Magnetic moments of NaMnFeF6 (P321)

The starting structure is Materials Project mp-1209999.

Method
VASP relaxed the atoms and the lattice in PBE+U, with PBE PAW potentials (F, Na_pv, Mn_pv, Fe_pv), a 520 eV cutoff, Gaussian smearing of 0.05 eV, U = 3.9 eV on Mn d, U = 5.3 eV on Fe d and 3×3×5 k-points along the computed cell's own vectors. r2SCAN was run once at that geometry, with no U, from the same starting spins. The spins are collinear and spin–orbit coupling is left out, so no moment has an orbital part. An atom's moment is the part within a sphere round it, so the atoms' moments needn't add up to the cell's. In a test, such moments on V to Ni lay typically 0.2 to 0.4 μB from measured ordered moments. In a test, a search of spin orders like the one below ended with antiparallel spins for three in four known antiferromagnets, and with parallel ones for seven in eight ferromagnets.

Computing times, on virtual CPUs of a shared server
Method | k-points | Work | Runs | Total CPU time
PBE+U (VASP) | 3×3×5 | 1 cell of 27 atoms, relaxed | 6 | 3.3 h
r2SCAN (VASP) | 3×3×5 | 1 cell of 27 atoms, fixed geometry | 1 | 2.1 h
A total includes any relaxation, mostly from another method's geometry, and further runs for band edges, spin states, other properties or references, whose cells and meshes can differ.

The PBE+U formation energy is against the pure elements, each relaxed by the same method but with no U on Mn or Fe. It includes the fitted corrections of Wang et al. (2021) that the Materials Project uses: −0.462 eV for each F, −1.668 eV for each Mn and −2.256 eV for each Fe. In a test on known compounds, such values lay typically 0.05 eV per atom from measured enthalpies, and over 0.18 in one case of ten. It doesn't show whether the crystal is stable against other compounds.

Results
Property | Method and value
Net spin moment of the 27-atom cell | PBE+U gives 0.00 μB, r2SCAN gives 0.00 μB
Formation energy | PBE+U gives −2.884 eV/atom
Volume | PBE+U gives 13.76 Å³ per atom

In PBE+U the state given has antiparallel spins that cancel, and a gap at the computed k-points. Its spins started with sizes of 5 μB on Mn and 5 μB on Fe. The crystal was first relaxed from a start with parallel spins, and two other patterns of signs were then tried at that geometry. The lower lay 31 meV per atom of Fe or Mn below the first state, so it was relaxed in its turn and is the one given. The first had parallel spins, with a net moment of 30.00 μB for this cell. An order that wasn't tried may lie lower. The relaxation kept the symmetry of the atoms and their starting spins. Any distortions of under 0.02 Å were then averaged out.

Structure
The crystal is trigonal (P321). Its 27-atom cell in fractional coordinates:
a, b, c = 9.19, 9.19, 5.08 Å; α, β, γ = 90°, 90°, 120°
F 0.1302 0.5357 0.2851
F 0.4643 0.5945 0.2851
F 0.5357 0.1302 0.7149
F 0.4055 0.8698 0.2851
F 0.5945 0.4643 0.7149
F 0.8698 0.4055 0.7149
F 0.1022 0.2011 0.2231
F 0.7989 0.901 0.2231
F 0.2011 0.1022 0.7769
F 0.099 0.8978 0.2231
F 0.901 0.7989 0.7769
F 0.8978 0.099 0.7769
F 0.4587 0.2314 0.2923
F 0.7686 0.2272 0.2923
F 0.2314 0.4587 0.7077
F 0.7728 0.5413 0.2923
F 0.2272 0.7686 0.7077
F 0.5413 0.7728 0.7077
Na 0.6284 0 0
Na 0 0.6284 0
Na 0.3716 0.3716 0
Mn 0.2982 0 0.5
Mn 0 0.2982 0.5
Mn 0.7018 0.7018 0.5
Fe 0.3333 0.6667 0.4969
Fe 0.6667 0.3333 0.5031
Fe 0 0 0

Spin moments in μB, in the same order of atoms:
PBE+U: −0.06 −0.06 −0.06 −0.06 −0.06 −0.06 −0.06 −0.06 −0.06 −0.06 −0.06 −0.06 −0.06 −0.06 −0.06 −0.06 −0.06 −0.06 0.00 0.00 0.00 4.67 4.67 4.67 −4.42 −4.42 −4.40
r2SCAN: −0.08 −0.08 −0.08 −0.08 −0.08 −0.08 −0.07 −0.07 −0.07 −0.07 −0.07 −0.07 −0.07 −0.07 −0.07 −0.07 −0.07 −0.07 0.00 0.00 0.00 4.58 4.58 4.58 −4.27 −4.27 −4.23

Experiment
The measured lattice constant a is 9.021 Å at 2 K (Courbion et al., 1988), while PBE+U gives 9.190 Å. The measured lattice constant c is 4.962 Å at 2 K (Courbion et al., 1988), while PBE+U gives 5.080 Å. The measured ordered moment of Mn is 4.7 μB at 2 K (Courbion et al., 1988; it includes the orbital moment). The measured ordered moment of Fe is 4.34 μB at 2 K (Courbion et al., 1988; it includes the orbital moment).